Relaxed structures: Cs2NaCoC6N6

Biaxial strain was applied to Cs2NaCoC6N6 in the (001) plane. Positive strain is tensile. The atoms and the rest of the lattice relaxed, so that the only stress is the imposed one.

Cs2NaCoC6N6 (Fm-3m), +1.2% biaxial strain in the (001) plane, relaxed in HSE06 (VASP):
{"group": "I4/mmm", "cell": {"a": 7.842, "c": 10.91}, "sites": [["C", "4e", 0, 0, 0.3284], ["C", "8h", 0.1694, 0.1694, 0.5], ["Co", "2b", 0, 0, 0.5], ["Cs", "4d", 0, 0.5, 0.25], ["N", "4e", 0, 0, 0.2219], ["N", "8h", 0.2257, 0.2257, 0], ["Na", "2a", 0, 0, 0]]}

Cs2NaCoC6N6 (Fm-3m), +1.2% biaxial strain in the (001) plane, relaxed in PBEsol (VASP):
{"group": "I4/mmm", "cell": {"a": 7.762, "c": 10.81}, "sites": [["C", "4e", 0, 0, 0.3294], ["C", "8h", 0.1686, 0.1686, 0.5], ["Co", "2b", 0, 0, 0.5], ["Cs", "4d", 0, 0.5, 0.25], ["N", "4e", 0, 0, 0.2208], ["N", "8h", 0.2244, 0.2244, 0], ["Na", "2a", 0, 0, 0]]}

Cs2NaCoC6N6 (Fm-3m), +1.2% biaxial strain in the (001) plane, relaxed in r2SCAN (VASP):
{"group": "I4/mmm", "cell": {"a": 7.768, "c": 10.823}, "sites": [["C", "4e", 0, 0, 0.3277], ["C", "8h", 0.1704, 0.1704, 0.5], ["Co", "2b", 0, 0, 0.5], ["Cs", "4d", 0, 0.5, 0.25], ["N", "4e", 0, 0, 0.2199], ["N", "8h", 0.2233, 0.2233, 0], ["Na", "2a", 0, 0, 0]]}

Cs2NaCoC6N6 (Fm-3m), +2.4% biaxial strain in the (001) plane, relaxed in HSE06 (VASP):
{"group": "I4/mmm", "cell": {"a": 7.935, "c": 10.867}, "sites": [["C", "4e", 0, 0, 0.3277], ["C", "8h", 0.1679, 0.1679, 0.5], ["Co", "2b", 0, 0, 0.5], ["Cs", "4d", 0, 0.5, 0.25], ["N", "4e", 0, 0, 0.2208], ["N", "8h", 0.2284, 0.2284, 0], ["Na", "2a", 0, 0, 0]]}

Cs2NaCoC6N6 (Fm-3m), +2.4% biaxial strain in the (001) plane, relaxed in PBEsol (VASP):
{"group": "I4/mmm", "cell": {"a": 7.854, "c": 10.776}, "sites": [["C", "4e", 0, 0, 0.3288], ["C", "8h", 0.1671, 0.1671, 0.5], ["Co", "2b", 0, 0, 0.5], ["Cs", "4d", 0, 0.5, 0.25], ["N", "4e", 0, 0, 0.2199], ["N", "8h", 0.2271, 0.2271, 0], ["Na", "2a", 0, 0, 0]]}

Cs2NaCoC6N6 (Fm-3m), +2.4% biaxial strain in the (001) plane, relaxed in r2SCAN (VASP):
{"group": "I4/mmm", "cell": {"a": 7.86, "c": 10.791}, "sites": [["C", "4e", 0, 0, 0.3272], ["C", "8h", 0.1689, 0.1689, 0.5], ["Co", "2b", 0, 0, 0.5], ["Cs", "4d", 0, 0.5, 0.25], ["N", "4e", 0, 0, 0.2191], ["N", "8h", 0.2259, 0.2259, 0], ["Na", "2a", 0, 0, 0]]}

Cs2NaCoC6N6 (Fm-3m), +3.6% biaxial strain in the (001) plane, relaxed in HSE06 (VASP):
{"group": "I4/mmm", "cell": {"a": 8.028, "c": 10.829}, "sites": [["C", "4e", 0, 0, 0.3271], ["C", "8h", 0.1663, 0.1663, 0.5], ["Co", "2b", 0, 0, 0.5], ["Cs", "4d", 0, 0.5, 0.25], ["N", "4e", 0, 0, 0.2198], ["N", "8h", 0.2312, 0.2312, 0], ["Na", "2a", 0, 0, 0]]}

Cs2NaCoC6N6 (Fm-3m), +3.6% biaxial strain in the (001) plane, relaxed in PBEsol (VASP):
{"group": "I4/mmm", "cell": {"a": 7.946, "c": 10.744}, "sites": [["C", "4e", 0, 0, 0.3283], ["C", "8h", 0.1655, 0.1655, 0.5], ["Co", "2b", 0, 0, 0.5], ["Cs", "4d", 0, 0.5, 0.25], ["N", "4e", 0, 0, 0.2191], ["N", "8h", 0.2299, 0.2299, 0], ["Na", "2a", 0, 0, 0]]}

Cs2NaCoC6N6 (Fm-3m), +3.6% biaxial strain in the (001) plane, relaxed in r2SCAN (VASP):
{"group": "I4/mmm", "cell": {"a": 7.952, "c": 10.762}, "sites": [["C", "4e", 0, 0, 0.3268], ["C", "8h", 0.1674, 0.1674, 0.5], ["Co", "2b", 0, 0, 0.5], ["Cs", "4d", 0, 0.5, 0.25], ["N", "4e", 0, 0, 0.2183], ["N", "8h", 0.2286, 0.2286, 0], ["Na", "2a", 0, 0, 0]]}

Cs2NaCoC6N6 (Fm-3m), +3.6% biaxial strain in the (001) plane, other dimensions held, relaxed in HSE06 (VASP):
{"group": "I4/mmm", "cell": {"a": 8.028, "c": 10.958}, "sites": [["C", "4e", 0, 0, 0.3285], ["C", "8h", 0.1664, 0.1664, 0.5], ["Co", "2b", 0, 0, 0.5], ["Cs", "4d", 0, 0.5, 0.25], ["N", "4e", 0, 0, 0.2224], ["N", "8h", 0.231, 0.231, 0], ["Na", "2a", 0, 0, 0]]}

Cs2NaCoC6N6 (Fm-3m), +3.6% biaxial strain in the (001) plane, other dimensions held, relaxed in PBEsol (VASP):
{"group": "I4/mmm", "cell": {"a": 7.946, "c": 10.846}, "sites": [["C", "4e", 0, 0, 0.3294], ["C", "8h", 0.1655, 0.1655, 0.5], ["Co", "2b", 0, 0, 0.5], ["Cs", "4d", 0, 0.5, 0.25], ["N", "4e", 0, 0, 0.2212], ["N", "8h", 0.2298, 0.2298, 0], ["Na", "2a", 0, 0, 0]]}

Cs2NaCoC6N6 (Fm-3m), +3.6% biaxial strain in the (001) plane, other dimensions held, relaxed in r2SCAN (VASP):
{"group": "I4/mmm", "cell": {"a": 7.952, "c": 10.856}, "sites": [["C", "4e", 0, 0, 0.3277], ["C", "8h", 0.1675, 0.1675, 0.5], ["Co", "2b", 0, 0, 0.5], ["Cs", "4d", 0, 0.5, 0.25], ["N", "4e", 0, 0, 0.2202], ["N", "8h", 0.2285, 0.2285, 0], ["Na", "2a", 0, 0, 0]]}
